Relaxed structures: Ir2PtCuAl4

In Ir2PtCuAl4, every Ir atom was replaced by Ru or Rh. Each began in the structure of Ir2PtCuAl4, and the atoms and the lattice relaxed within its symmetry.

Ir2PtCuAl4 (C222), relaxed in PBEsol (our DFT code):
{"group": "C222", "cell": {"a": 5.14, "b": 8.171, "c": 5.21}, "sites": [["Al", "2c", 0, 0.5, 0.5], ["Al", "2d", 0, 0, 0.5], ["Al", "4k", 0.25, 0.25, 0.829], ["Cu", "2b", 0, 0.5, 0], ["Ir", "4k", 0.25, 0.25, 0.3318], ["Pt", "2a", 0, 0, 0]]}

Ir2PtCuAl4 (C222), relaxed in vdW-DF3-opt1 (Quantum ESPRESSO):
{"group": "C222", "cell": {"a": 5.154, "b": 8.186, "c": 5.222}, "sites": [["Al", "2c", 0, 0.5, 0.5], ["Al", "2d", 0, 0, 0.5], ["Al", "4k", 0.25, 0.25, 0.83], ["Cu", "2b", 0, 0.5, 0], ["Ir", "4k", 0.25, 0.25, 0.333], ["Pt", "2a", 0, 0, 0]]}

Ir2PtCuAl4 (C222), relaxed in rVV10 (VASP):
{"group": "C222", "cell": {"a": 5.227, "b": 8.309, "c": 5.297}, "sites": [["Al", "2c", 0, 0.5, 0.5], ["Al", "2d", 0, 0, 0.5], ["Al", "4k", 0.25, 0.25, 0.8295], ["Cu", "2b", 0, 0.5, 0], ["Ir", "4k", 0.25, 0.25, 0.3331], ["Pt", "2a", 0, 0, 0]]}

Ir2PtCuAl4 (C222), relaxed in r2SCAN+SOC (our DFT code):
{"group": "C222", "cell": {"a": 5.148, "b": 8.17, "c": 5.22}, "sites": [["Al", "2c", 0, 0.5, 0.5], ["Al", "2d", 0, 0, 0.5], ["Al", "4k", 0.25, 0.25, 0.8283], ["Cu", "2b", 0, 0.5, 0], ["Ir", "4k", 0.25, 0.25, 0.3318], ["Pt", "2a", 0, 0, 0]]}

Ir2PtCuAl4 (C222), relaxed in HSE06 (our DFT code):
{"group": "C222", "cell": {"a": 5.142, "b": 8.183, "c": 5.215}, "sites": [["Al", "2c", 0, 0.5, 0.5], ["Al", "2d", 0, 0, 0.5], ["Al", "4k", 0.25, 0.25, 0.8296], ["Cu", "2b", 0, 0.5, 0], ["Ir", "4k", 0.25, 0.25, 0.3335], ["Pt", "2a", 0, 0, 0]]}

Ir2PtCuAl4 (C222), relaxed in HSE12s (our DFT code):
{"group": "C222", "cell": {"a": 5.132, "b": 8.169, "c": 5.204}, "sites": [["Al", "2c", 0, 0.5, 0.5], ["Al", "2d", 0, 0, 0.5], ["Al", "4k", 0.25, 0.25, 0.8295], ["Cu", "2b", 0, 0.5, 0], ["Ir", "4k", 0.25, 0.25, 0.3338], ["Pt", "2a", 0, 0, 0]]}

Ru2PtCuAl4 (C222), relaxed in PBEsol (our DFT code):
{"group": "C222", "cell": {"a": 5.144, "b": 8.138, "c": 5.185}, "sites": [["Al", "2c", 0, 0.5, 0.5], ["Al", "2d", 0, 0, 0.5], ["Al", "4k", 0.25, 0.25, 0.8169], ["Cu", "2b", 0, 0.5, 0], ["Pt", "2a", 0, 0, 0], ["Ru", "4k", 0.25, 0.25, 0.3226]]}

Ru2PtCuAl4 (C222), relaxed in r2SCAN+SOC (our DFT code):
{"group": "C222", "cell": {"a": 5.155, "b": 8.14, "c": 5.197}, "sites": [["Al", "2c", 0, 0.5, 0.5], ["Al", "2d", 0, 0, 0.5], ["Al", "4k", 0.25, 0.25, 0.8157], ["Cu", "2b", 0, 0.5, 0], ["Pt", "2a", 0, 0, 0], ["Ru", "4k", 0.25, 0.25, 0.3224]]}

Ru2PtCuAl4 (C222), relaxed in HSE12s (our DFT code):
{"group": "C222", "cell": {"a": 5.141, "b": 8.144, "c": 5.167}, "sites": [["Al", "2c", 0, 0.5, 0.5], ["Al", "2d", 0, 0, 0.5], ["Al", "4k", 0.25, 0.25, 0.8176], ["Cu", "2b", 0, 0.5, 0], ["Pt", "2a", 0, 0, 0], ["Ru", "4k", 0.25, 0.25, 0.3257]]}

Rh2PtCuAl4 (C222), relaxed in PBEsol (our DFT code):
{"group": "C222", "cell": {"a": 5.147, "b": 8.15, "c": 5.176}, "sites": [["Al", "2c", 0, 0.5, 0.5], ["Al", "2d", 0, 0, 0.5], ["Al", "4k", 0.25, 0.25, 0.8283], ["Cu", "2b", 0, 0.5, 0], ["Pt", "2a", 0, 0, 0], ["Rh", "4k", 0.25, 0.25, 0.334]]}

Rh2PtCuAl4 (C222), relaxed in vdW-DF3-opt1 (Quantum ESPRESSO):
{"group": "C222", "cell": {"a": 5.161, "b": 8.163, "c": 5.189}, "sites": [["Al", "2c", 0, 0.5, 0.5], ["Al", "2d", 0, 0, 0.5], ["Al", "4k", 0.25, 0.25, 0.8293], ["Cu", "2b", 0, 0.5, 0], ["Pt", "2a", 0, 0, 0], ["Rh", "4k", 0.25, 0.25, 0.3353]]}

Rh2PtCuAl4 (C222), relaxed in rVV10 (VASP):
{"group": "C222", "cell": {"a": 5.232, "b": 8.284, "c": 5.261}, "sites": [["Al", "2c", 0, 0.5, 0.5], ["Al", "2d", 0, 0, 0.5], ["Al", "4k", 0.25, 0.25, 0.8282], ["Cu", "2b", 0, 0.5, 0], ["Pt", "2a", 0, 0, 0], ["Rh", "4k", 0.25, 0.25, 0.3353]]}

Rh2PtCuAl4 (C222), relaxed in r2SCAN+SOC (our DFT code):
{"group": "C222", "cell": {"a": 5.156, "b": 8.158, "c": 5.186}, "sites": [["Al", "2c", 0, 0.5, 0.5], ["Al", "2d", 0, 0, 0.5], ["Al", "4k", 0.25, 0.25, 0.8276], ["Cu", "2b", 0, 0.5, 0], ["Pt", "2a", 0, 0, 0], ["Rh", "4k", 0.25, 0.25, 0.3341]]}

Rh2PtCuAl4 (C222), relaxed in HSE06 (our DFT code):
{"group": "C222", "cell": {"a": 5.156, "b": 8.158, "c": 5.182}, "sites": [["Al", "2c", 0, 0.5, 0.5], ["Al", "2d", 0, 0, 0.5], ["Al", "4k", 0.25, 0.25, 0.8285], ["Cu", "2b", 0, 0.5, 0], ["Pt", "2a", 0, 0, 0], ["Rh", "4k", 0.25, 0.25, 0.3359]]}

Rh2PtCuAl4 (C222), relaxed in HSE12s (our DFT code):
{"group": "C222", "cell": {"a": 5.148, "b": 8.14, "c": 5.171}, "sites": [["Al", "2c", 0, 0.5, 0.5], ["Al", "2d", 0, 0, 0.5], ["Al", "4k", 0.25, 0.25, 0.8281], ["Cu", "2b", 0, 0.5, 0], ["Pt", "2a", 0, 0, 0], ["Rh", "4k", 0.25, 0.25, 0.3362]]}

Rh2PtCuAl4 (C222), relaxed in LDA (SIESTA):
{"group": "C222", "cell": {"a": 5.109, "b": 8.096, "c": 5.137}, "sites": [["Al", "2c", 0, 0.5, 0.5], ["Al", "2d", 0, 0, 0.5], ["Al", "4k", 0.25, 0.25, 0.8285], ["Cu", "2b", 0, 0.5, 0], ["Pt", "2a", 0, 0, 0], ["Rh", "4k", 0.25, 0.25, 0.3339]]}
